Computed properties of Rb2AgAuTe2 (P-6m2)

Rb2AgAuTe2 was built from K2AgAuTe2 (P-6m2) by replacing K by Rb.

Method
Our DFT code relaxed the cell in r2SCAN, with our DFT code's soft PAW datasets, plane waves to 500 eV, Gaussian smearing of 0.1 eV. A copy was also relaxed with PBEsol (our DFT code), the machine-learned potential MACE-MPA-0 and LAK (VASP).

Computing times, on virtual CPUs of a shared AMD EPYC server
Method | k-points | One run
r2SCAN (our DFT code) | 9×9×4 | 82 s on 1 CPU
r2SCAN (VASP) | 9×9×4 | not given
PBEsol (our DFT code) | 9×9×4 | 55 s on 1 CPU
LAK (VASP) | 9×9×4 | not given
HSE06 (our DFT code) | 9×9×4 | 57 s on 8 CPUs
MACE-MPA-0 | n/a | under 1 s on 1 CPU
One run is the wall time to compute the 6-atom cell from scratch, at fixed geometry with those k-points, plus any analysis of its bands, orbitals and charges, which differs between methods.

Properties
Property | Method and value
Formation energy (eV/atom) | r2SCAN gives −0.773, PBEsol gives −0.621, MACE-MPA-0 gives −0.692, LAK gives −0.813
Volume per atom (Å³) | r2SCAN gives 34.17, PBEsol gives 33.08, MACE-MPA-0 gives 35.76, LAK gives 35.79
Bulk modulus (GPa) | PBEsol gives 29, MACE-MPA-0 gives 24
Shear modulus (GPa) | PBEsol gives 16, MACE-MPA-0 gives 13
Debye temperature from elasticity (K) | PBEsol gives 165, MACE-MPA-0 gives 153
Highest TO phonon at Γ (cm⁻¹) | r2SCAN gives 140, PBEsol gives 149, MACE-MPA-0 gives 142

It has no band gap in r2SCAN.

Stability
At 0 K, r2SCAN finds no imaginary vibration at the zone centre.

Structure
The crystal is hexagonal (P-6m2). Its primitive cell in fractional coordinates:
a, b, c = 4.772, 4.772, 10.398 Å; α, β, γ = 90°, 90°, 120°
Rb 0 0 0.2503
Rb 0 0 0.7497
Ag 0.3333 0.6667 0
Te 0.3333 0.6667 0.5
Te 0.6667 0.3333 0
Au 0.6667 0.3333 0.5